VTaNbC3 (C2/m)

The starting structure is that of TaC (Fm-3m), with 1/3 of the Ta replaced by V and 1/3 of the Ta replaced by Nb in one ordered arrangement.

r2SCAN: meta-GGA DFT (our DFT code), gave the structure
PBEsol: plane-wave DFT (our DFT code), relaxed for itself
PET-OMat-S: machine-learned potential, relaxed for itself

Computing times, on virtual CPUs of a shared Intel Xeon (Granite Rapids) server
Method | k-points | One run
r2SCAN (our DFT code) | 10×10×10 | 1.8 min on 6 CPUs
r2SCAN (VASP) | 10×10×10 | not given
PBEsol (our DFT code) | 10×10×10 | 1.7 min on 4 CPUs
r2SCAN+rVV10 (VASP) | 10×10×10 | not given
PET-OMat-S | n/a | under 1 s on 1 CPU
One run is the wall time to compute the 12-atom cell from scratch, at fixed geometry with those k-points, plus any analysis of its bands, orbitals and charges, which differs between methods.

The density of states is a broadened average over interpolated bands, and can be 20% or more from the value at the Fermi level itself. The formation energy's elemental references include diamond-cubic C.

Property | Method and value
Formation energy (eV/atom) | r2SCAN gives −0.644, PBEsol gives −0.586, PET-OMat-S gives −0.520
Volume per atom (Å³) | r2SCAN gives 10.48, PBEsol gives 10.27, PET-OMat-S gives 10.59
Bulk modulus (GPa) | PET-OMat-S gives 290
Density of states within 0.4 eV of E_F (states/eV per atom) | r2SCAN gives 0.38, PBEsol gives 0.39

It has no band gap in r2SCAN, and the states at the Fermi level are mainly V d and Nb d.

At 0 K, PBEsol finds no imaginary vibration at the zone centre.

Monoclinic, C2/m (No. 12), with a = 15.956 Å, b = 3.103 Å, c = 5.391 Å, β = 109.6°
C 4i (0.8282, 0, 0.159), 4i (0.3263, 0, 0.664), 2a (0, 0, 0), 2d (0, 1/2, 1/2)
V 4i (0.2486, 0, 0.233)
Nb 4i (0.0909, 0, 0.427)
Ta 4i (0.4142, 0, 0.084)